Computed properties of ZrCS (C2/m)

The starting structure is that of NbP2 (C2/m), with P replaced by equal parts of C and S and Nb replaced by Zr in one ordered arrangement.

Method
PBE: plane-wave DFT (Quantum ESPRESSO), gave the structure
PET-OMat-S: machine-learned potential, relaxed for itself

Computing times, on virtual CPUs of a shared server
Method | k-points | One run
PBE (Quantum ESPRESSO) | 12×12×6 | 4.8 min on 8 CPUs
PET-OMat-S | n/a | under 1 s on 1 CPU
One run is the wall time to compute the 6-atom cell from scratch, at fixed geometry with those k-points, plus any analysis of its bands, orbitals and charges, which differs between methods.

The density of states is a broadened average over interpolated bands, and can be 20% or more from the value at the Fermi level itself. The formation energy's elemental references include diamond-cubic C and the S8 molecule.

Structure
{"space_group": "C2/m (No. 12)", "abc_angstrom": [8.039, 3.595, 6.762], "angles": [90, 110.41, 90], "sites": [["C", "4i", 0.4398, 0, 0.0561], ["S", "4i", 0.1335, 0, 0.5366], ["Zr", "4i", 0.199, 0, 0.1661]]}

Properties
Property | PBE | PET-OMat-S
Formation energy (eV/atom) | −0.563 | −0.582
Volume per atom (Å³) | 15.26 | 15.05
Density of states within 0.4 eV of E_F (states/eV per atom) | 0.25 | n/a

It has no band gap in PBE.

Stability
At 0 K, PET-OMat-S finds it unstable against strain.